Relaxed structures: Nb2PdPtGe2

In Nb2PdPtGe2, every Nb atom was replaced by V, Zr, Hf or Ta. Each began in the structure of Nb2PdPtGe2, and the atoms and the lattice relaxed within its symmetry.

Nb2PdPtGe2 (Pmc21), relaxed in PBEsol (our DFT code):
{"group": "Pmc2_1", "cell": {"a": 3.881, "b": 7.518, "c": 6.431}, "sites": [["Ge", "2a", 0, 0.3748, 0.7618], ["Ge", "2b", 0.5, 0.1193, 0.2372], ["Nb", "2a", 0, 0.0806, 0.5284], ["Nb", "2b", 0.5, 0.4197, 0.4698], ["Pd", "2b", 0.5, 0.1894, 0.8503], ["Pt", "2a", 0, 0.3129, 0.1525]]}

Nb2PdPtGe2 (Pmc21), relaxed in SG4 (VASP):
{"group": "Pmc2_1", "cell": {"a": 3.879, "b": 7.516, "c": 6.423}, "sites": [["Ge", "2a", 0, 0.375, 0.7615], ["Ge", "2b", 0.5, 0.1194, 0.2376], ["Nb", "2a", 0, 0.0802, 0.5286], ["Nb", "2b", 0.5, 0.4202, 0.4696], ["Pd", "2b", 0.5, 0.1896, 0.8506], ["Pt", "2a", 0, 0.3126, 0.1522]]}

Ta2PdPtGe2 (Pmc21), relaxed in SG4 (VASP):
{"group": "Pmc2_1", "cell": {"a": 3.847, "b": 7.545, "c": 6.44}, "sites": [["Ge", "2a", 0, 0.3762, 0.7657], ["Ge", "2b", 0.5, 0.117, 0.2328], ["Pd", "2b", 0.5, 0.1876, 0.8494], ["Pt", "2a", 0, 0.3156, 0.1541], ["Ta", "2a", 0, 0.086, 0.5269], ["Ta", "2b", 0.5, 0.4146, 0.4711]]}

Hf2PdPtGe2 (Pmc21), held on the lattice of Nb2PdPtGe2, relaxed in PBEsol (our DFT code):
{"group": "Pmc2_1", "cell": {"a": 3.881, "b": 7.518, "c": 6.431}, "sites": [["Ge", "2a", 0, 0.3716, 0.7509], ["Ge", "2b", 0.5, 0.1243, 0.25], ["Hf", "2a", 0, 0.0667, 0.5302], ["Hf", "2b", 0.5, 0.4324, 0.4686], ["Pd", "2b", 0.5, 0.189, 0.8568], ["Pt", "2a", 0, 0.3123, 0.1435]]}
